Relaxed structures: Ti2MnFePt2Ga2

In Ti2MnFePt2Ga2, one Pt atom in 8 (site 2 of 2) was replaced by Ag or Ir. All runs used one cell of 32 atoms, in which the atoms and the lattice relaxed.

Ti2MnFePt2Ga2 (P-4m2), spin-polarized, relaxed in r2SCAN:
{"group": "P-4m2", "cell": {"a": 4.302, "c": 6.268}, "sites": [["Fe", "1c", 0.5, 0.5, 0.5], ["Ga", "2g", 0, 0.5, 0.2564], ["Mn", "1a", 0, 0, 0], ["Pt", "1b", 0.5, 0.5, 0], ["Pt", "1d", 0, 0, 0.5], ["Ti", "2g", 0, 0.5, 0.7375]]}

Ag substituting for Pt (site 2 of 2) in Ti2MnFePt2Ga2 (P-4m2), 1 in 8, spin-polarized, relaxed in r2SCAN (doubtful):
{"group": "I-4m2", "cell": {"a": 8.634, "c": 12.512}, "sites": [["Ag", "2a", 0, 0, 0], ["Fe", "8g", 0.2496, 0.2496, 0], ["Ga", "8i", 0, 0.2489, 0.1201], ["Ga", "8i", 0, 0.2507, 0.6237], ["Mn", "2c", 0, 0.5, 0.25], ["Mn", "2d", 0, 0.5, 0.75], ["Mn", "4e", 0, 0, 0.248], ["Pt", "2b", 0, 0, 0.5], ["Pt", "4f", 0, 0.5, 0.003], ["Pt", "8h", 0.2456, 0.2544, 0.25], ["Ti", "8i", 0, 0.2492, 0.3825], ["Ti", "8i", 0, 0.257, 0.875]]}

Ag substituting for Pt (site 2 of 2) in Ti2MnFePt2Ga2 (P-4m2), 1 in 8, spin-polarized, relaxed in PBEsol:
{"group": "I-4m2", "cell": {"a": 8.448, "c": 12.159}, "sites": [["Ag", "2a", 0, 0, 0], ["Fe", "8g", 0.2489, 0.2489, 0.5], ["Ga", "8i", 0, 0.2487, 0.6238], ["Ga", "8i", 0, 0.2489, 0.124], ["Mn", "2c", 0, 0.5, 0.25], ["Mn", "2d", 0, 0.5, 0.75], ["Mn", "4e", 0, 0, 0.2511], ["Pt", "2b", 0, 0, 0.5], ["Pt", "4f", 0, 0.5, 0.5001], ["Pt", "8h", 0.2498, 0.2502, 0.25], ["Ti", "8i", 0, 0.25, 0.3751], ["Ti", "8i", 0, 0.2524, 0.8728]]}

Ir substituting for Pt (site 2 of 2) in Ti2MnFePt2Ga2 (P-4m2), 1 in 8, spin-polarized, relaxed in r2SCAN:
{"group": "I-4m2", "cell": {"a": 8.586, "c": 12.546}, "sites": [["Fe", "8g", 0.2499, 0.2499, 0.5], ["Ga", "8i", 0, 0.2485, 0.6215], ["Ga", "8i", 0, 0.2501, 0.1215], ["Ir", "2a", 0, 0, 0], ["Mn", "2c", 0, 0.5, 0.25], ["Mn", "2d", 0, 0.5, 0.75], ["Mn", "4e", 0, 0, 0.2481], ["Pt", "2b", 0, 0, 0.5], ["Pt", "4f", 0, 0.5, 0.5007], ["Pt", "8h", 0.2487, 0.2513, 0.75], ["Ti", "8i", 0, 0.2458, 0.8837], ["Ti", "8i", 0, 0.2507, 0.3811]]}

Ir substituting for Pt (site 2 of 2) in Ti2MnFePt2Ga2 (P-4m2), 1 in 8, spin-polarized, relaxed in PBEsol:
{"group": "I-4m2", "cell": {"a": 8.45, "c": 12.035}, "sites": [["Fe", "8g", 0.2499, 0.2499, 0.5], ["Ga", "8i", 0, 0.2486, 0.1239], ["Ga", "8i", 0, 0.2509, 0.6249], ["Ir", "2a", 0, 0, 0], ["Mn", "2c", 0, 0.5, 0.25], ["Mn", "2d", 0, 0.5, 0.75], ["Mn", "4e", 0, 0, 0.2507], ["Pt", "2b", 0, 0, 0.5], ["Pt", "4f", 0, 0.5, 0.5], ["Pt", "8h", 0.25, 0.25, 0.25], ["Ti", "8i", 0, 0.2469, 0.8765], ["Ti", "8i", 0, 0.2503, 0.3749]]}
